Relaxed structures: SrMg2

One point defect at a time was put into SrMg2: Mg vacancy (site 1 of 2); Sr vacancy; O interstitial. The perfect cell has 36 atoms. Its lattice was held, and the atoms relaxed.

A neutral Mg vacancy (site 1 of 2) in SrMg2 (P63/mmc), 36-atom cell, relaxed in LDA:
{"group": "C2", "cell": {"a": 19.024, "b": 10.984, "c": 11.851, "beta": 122.35}, "sites": [["Mg", "2a", 0, 0.9165, 0], ["Mg", "4c", 0.0824, 0.2519, 0.7485], ["Mg", "4c", 0.0829, 0.3324, 0.4999], ["Mg", "4c", 0.0831, 0.8291, 0.5], ["Mg", "4c", 0.0833, 0.7504, 0.2503], ["Mg", "4c", 0.0835, 0.1665, 0.9987], ["Mg", "4c", 0.0835, 0.6674, 0.0005], ["Mg", "4c", 0.1671, 0.4177, 0.0019], ["Mg", "4c", 0.1677, 0.5831, 0.5006], ["Mg", "4c", 0.249, 0.1668, 0.9982], ["Mg", "4c", 0.2496, 0.8338, 0.5002], ["Mg", "4c", 0.2498, 0.2508, 0.2495], ["Sr", "4c", 0.0632, 0.4164, 0.1907], ["Sr", "4c", 0.0639, 0.5837, 0.6909], ["Sr", "4c", 0.1033, 0.9172, 0.8096], ["Sr", "4c", 0.1036, 0.0834, 0.3081], ["Sr", "4c", 0.23, 0.0837, 0.6887], ["Sr", "4c", 0.2307, 0.916, 0.1905]]}

A neutral Sr vacancy in SrMg2 (P63/mmc), 36-atom cell, relaxed in LDA:
{"group": "R3", "cell": {"a": 10.984, "c": 30.036}, "sites": [["Mg", "9b", 0.0008, 0.6658, 0.6667], ["Mg", "9b", 0.0009, 0.8333, 0.9162], ["Mg", "9b", 0.0063, 0.5062, 0.7499], ["Mg", "9b", 0.0084, 0.6744, 0.8333], ["Mg", "9b", 0.1625, 0.3336, 0.7499], ["Mg", "9b", 0.1658, 0.8263, 0.4161], ["Mg", "9b", 0.166, 0.667, 0.2504], ["Mg", "9b", 0.1664, 0.1663, 0.2508], ["Sr", "3a", 0, 0, 0.0195], ["Sr", "3a", 0, 0, 0.1479], ["Sr", "3a", 0, 0, 0.3605], ["Sr", "3a", 0, 0, 0.6852], ["Sr", "3a", 0, 0, 0.8138], ["Sr", "9b", 0.0004, 0.3174, 0.5182], ["Sr", "9b", 0.0025, 0.3348, 0.9796]]}

A neutral O interstitial in SrMg2 (P63/mmc), 36-atom cell, relaxed in LDA:
{"group": "C2", "cell": {"a": 19.024, "b": 10.984, "c": 11.851, "beta": 122.35}, "sites": [["Mg", "2a", 0, 0.2563, 0], ["Mg", "2b", 0, 0.0878, 0.5], ["Mg", "4c", 0.083, 0.4229, 0.2498], ["Mg", "4c", 0.0831, 0.8395, 0.4983], ["Mg", "4c", 0.0832, 0.3391, 0.5], ["Mg", "4c", 0.0832, 0.0016, 0.0003], ["Mg", "4c", 0.0833, 0.5052, 0.0002], ["Mg", "4c", 0.0848, 0.9206, 0.7484], ["Mg", "4c", 0.1663, 0.5891, 0.4988], ["Mg", "4c", 0.1721, 0.7506, 0.9995], ["Mg", "4c", 0.2474, 0.4214, 0.7487], ["Mg", "4c", 0.2493, 0.001, 0.0002], ["Mg", "4c", 0.2496, 0.8408, 0.4982], ["O", "2a", 0, 0.8971, 0], ["Sr", "4c", 0.0603, 0.7645, 0.1809], ["Sr", "4c", 0.063, 0.5888, 0.6908], ["Sr", "4c", 0.1019, 0.2522, 0.8102], ["Sr", "4c", 0.1045, 0.0919, 0.314], ["Sr", "4c", 0.2286, 0.2526, 0.1913], ["Sr", "4c", 0.2316, 0.0891, 0.6925]]}
